Relaxed structures: PtSn2

In PtSn2, one Pt atom in 8 was replaced by Nb, Ru or W. All runs used one cell of 24 atoms, in which the atoms and the lattice relaxed.

Nb substituting for Pt in PtSn2 (Fm-3m), 1 in 8, relaxed in r2SCAN (our DFT code):
{"group": "Fm-3m", "cell": {"a": 13.0}, "sites": [["Nb", "4a", 0, 0, 0], ["Pt", "4b", 0, 0, 0.5], ["Pt", "24d", 0, 0.25, 0.25], ["Sn", "32f", 0.1254, 0.1254, 0.3746], ["Sn", "32f", 0.1259, 0.1259, 0.1259]]}

Nb substituting for Pt in PtSn2 (Fm-3m), 1 in 8, relaxed in PBEsol (our DFT code):
{"group": "Fm-3m", "cell": {"a": 12.945}, "sites": [["Nb", "4a", 0, 0, 0], ["Pt", "4b", 0, 0, 0.5], ["Pt", "24d", 0, 0.25, 0.25], ["Sn", "32f", 0.1254, 0.1254, 0.3746], ["Sn", "32f", 0.1258, 0.1258, 0.1258]]}

Nb substituting for Pt in PtSn2 (Fm-3m), 1 in 8, relaxed in r2SCAN+SOC (our DFT code):
{"group": "Fm-3m", "cell": {"a": 12.99}, "sites": [["Nb", "4a", 0, 0, 0], ["Pt", "4b", 0, 0, 0.5], ["Pt", "24d", 0, 0.25, 0.25], ["Sn", "32f", 0.1253, 0.1253, 0.3747], ["Sn", "32f", 0.1259, 0.1259, 0.1259]]}

Nb substituting for Pt in PtSn2 (Fm-3m), 1 in 8, relaxed in HISS (our DFT code):
{"group": "Fm-3m", "cell": {"a": 12.899}, "sites": [["Nb", "4a", 0, 0, 0], ["Pt", "4b", 0, 0, 0.5], ["Pt", "24d", 0, 0.25, 0.25], ["Sn", "32f", 0.1253, 0.1253, 0.3747], ["Sn", "32f", 0.126, 0.126, 0.126]]}

Nb substituting for Pt in PtSn2 (Fm-3m), 1 in 8, relaxed in HSE06 (our DFT code):
{"group": "Fm-3m", "cell": {"a": 12.963}, "sites": [["Nb", "4a", 0, 0, 0], ["Pt", "4b", 0, 0, 0.5], ["Pt", "24d", 0, 0.25, 0.25], ["Sn", "32f", 0.1254, 0.1254, 0.3746], ["Sn", "32f", 0.1258, 0.1258, 0.1258]]}

Ru substituting for Pt in PtSn2 (Fm-3m), 1 in 8, relaxed in r2SCAN (our DFT code):
{"group": "Fm-3m", "cell": {"a": 12.896}, "sites": [["Pt", "4b", 0, 0, 0.5], ["Pt", "24d", 0, 0.25, 0.25], ["Ru", "4a", 0, 0, 0], ["Sn", "32f", 0.1226, 0.1226, 0.1226], ["Sn", "32f", 0.1258, 0.1258, 0.3742]]}

Ru substituting for Pt in PtSn2 (Fm-3m), 1 in 8, relaxed in PBEsol (our DFT code):
{"group": "Fm-3m", "cell": {"a": 12.851}, "sites": [["Pt", "4b", 0, 0, 0.5], ["Pt", "24d", 0, 0.25, 0.25], ["Ru", "4a", 0, 0, 0], ["Sn", "32f", 0.1226, 0.1226, 0.1226], ["Sn", "32f", 0.1257, 0.1257, 0.3743]]}

Ru substituting for Pt in PtSn2 (Fm-3m), 1 in 8, relaxed in r2SCAN+SOC (our DFT code):
{"group": "Fm-3m", "cell": {"a": 12.886}, "sites": [["Pt", "4b", 0, 0, 0.5], ["Pt", "24d", 0, 0.25, 0.25], ["Ru", "4a", 0, 0, 0], ["Sn", "32f", 0.1226, 0.1226, 0.1226], ["Sn", "32f", 0.1258, 0.1258, 0.3742]]}

Ru substituting for Pt in PtSn2 (Fm-3m), 1 in 8, relaxed in HISS (our DFT code):
{"group": "Fm-3m", "cell": {"a": 12.782}, "sites": [["Pt", "4b", 0, 0, 0.5], ["Pt", "24d", 0, 0.25, 0.25], ["Ru", "4a", 0, 0, 0], ["Sn", "32f", 0.1224, 0.1224, 0.1224], ["Sn", "32f", 0.1259, 0.1259, 0.3741]]}

Ru substituting for Pt in PtSn2 (Fm-3m), 1 in 8, relaxed in HSE06 (our DFT code):
{"group": "Fm-3m", "cell": {"a": 12.852}, "sites": [["Pt", "4b", 0, 0, 0.5], ["Pt", "24d", 0, 0.25, 0.25], ["Ru", "4a", 0, 0, 0], ["Sn", "32f", 0.1224, 0.1224, 0.1224], ["Sn", "32f", 0.1259, 0.1259, 0.3741]]}

W substituting for Pt in PtSn2 (Fm-3m), 1 in 8, relaxed in r2SCAN (our DFT code):
{"group": "Fm-3m", "cell": {"a": 12.945}, "sites": [["Pt", "4b", 0, 0, 0.5], ["Pt", "24d", 0, 0.25, 0.25], ["Sn", "32f", 0.1241, 0.1241, 0.1241], ["Sn", "32f", 0.1256, 0.1256, 0.3744], ["W", "4a", 0, 0, 0]]}

W substituting for Pt in PtSn2 (Fm-3m), 1 in 8, relaxed in PBEsol (our DFT code):
{"group": "Fm-3m", "cell": {"a": 12.896}, "sites": [["Pt", "4b", 0, 0, 0.5], ["Pt", "24d", 0, 0.25, 0.25], ["Sn", "32f", 0.1242, 0.1242, 0.1242], ["Sn", "32f", 0.1255, 0.1255, 0.3745], ["W", "4a", 0, 0, 0]]}

W substituting for Pt in PtSn2 (Fm-3m), 1 in 8, relaxed in AM05 (VASP):
{"group": "Fm-3m", "cell": {"a": 12.864}, "sites": [["Pt", "4b", 0, 0, 0.5], ["Pt", "24d", 0, 0.25, 0.25], ["Sn", "32f", 0.124, 0.124, 0.124], ["Sn", "32f", 0.1256, 0.1256, 0.3744], ["W", "4a", 0, 0, 0]]}

W substituting for Pt in PtSn2 (Fm-3m), 1 in 8, relaxed in r2SCAN+SOC (our DFT code):
{"group": "Fm-3m", "cell": {"a": 12.939}, "sites": [["Pt", "4b", 0, 0, 0.5], ["Pt", "24d", 0, 0.25, 0.25], ["Sn", "32f", 0.1242, 0.1242, 0.1242], ["Sn", "32f", 0.1256, 0.1256, 0.3744], ["W", "4a", 0, 0, 0]]}

W substituting for Pt in PtSn2 (Fm-3m), 1 in 8, relaxed in HISS (our DFT code):
{"group": "Fm-3m", "cell": {"a": 12.843}, "sites": [["Pt", "4b", 0, 0, 0.5], ["Pt", "24d", 0, 0.25, 0.25], ["Sn", "32f", 0.124, 0.124, 0.124], ["Sn", "32f", 0.1257, 0.1257, 0.3743], ["W", "4a", 0, 0, 0]]}

W substituting for Pt in PtSn2 (Fm-3m), 1 in 8, relaxed in HSE06 (our DFT code):
{"group": "Fm-3m", "cell": {"a": 12.908}, "sites": [["Pt", "4b", 0, 0, 0.5], ["Pt", "24d", 0, 0.25, 0.25], ["Sn", "32f", 0.124, 0.124, 0.124], ["Sn", "32f", 0.1257, 0.1257, 0.3743], ["W", "4a", 0, 0, 0]]}
